K3CrF7 (P4/mbm)

The starting structure is that of Cs3MnF7 (P4/mbm), with Mn replaced by Cr and Cs replaced by K.

Structure relaxed by PBE in the program GPAW. Relaxed separately: the machine-learned potential SevenNet-l3i5.

Computing times, on virtual CPUs of a shared server
Method | k-points | One run
PBE (GPAW) | 3×3×4 | 3.3 min on 8 CPUs
SevenNet-l3i5 | n/a | 1.2 s on 1 CPU
One run is the wall time to compute the 22-atom cell from scratch, at fixed geometry with those k-points, plus any analysis of its bands, orbitals and charges, which differs between methods.

A machine-learned potential finds that this structure, once disturbed, distorts and gains at least 9 meV per atom. Bulk K3CrF7 was computed with parallel spins. At its relaxed geometry under PBE, one antiparallel start ends within 15 meV per magnetic atom, so the true order is left open.

The crystal is tetragonal (P4/mbm). Its primitive cell in extended XYZ format, in Å:
22
Lattice="8.0332 0 0 0 0 -8.0332 0 5.6322 0" pbc="T T T"
F 3.117 4.32 -7.134
F 4.916 4.32 -0.899
F 0.899 4.32 -3.117
F 7.134 4.32 -4.916
F 3.117 1.312 -7.134
F 7.134 1.312 -4.916
F 0.899 1.312 -3.117
F 4.916 1.312 -0.899
F 0 2.816 0
F 4.017 2.816 -4.017
F 6.704 0 -2.688
F 2.688 0 -1.329
F 5.346 0 -6.704
F 1.329 0 -5.346
K 1.553 2.816 -5.57
K 5.57 2.816 -6.48
K 2.463 2.816 -1.553
K 6.48 2.816 -2.463
K 4.017 0 -4.017
K 0 0 0
Cr 0 0 -4.017
Cr 4.017 0 0

Property | PBE | SevenNet-l3i5
Band gap (eV) | 0.10 | n/a
Formation energy (eV/atom) | −2.719 | n/a
Spin moment per atom (μB) | 0.18 | n/a
Volume per atom (Å³) | 16.52 | 16.56

The PBE gap is so narrow that the bands may be crossed or inverted.

At 0 K, SevenNet-l3i5 finds it unstable, with imaginary vibration at the zone centre (down to 58i cm⁻¹).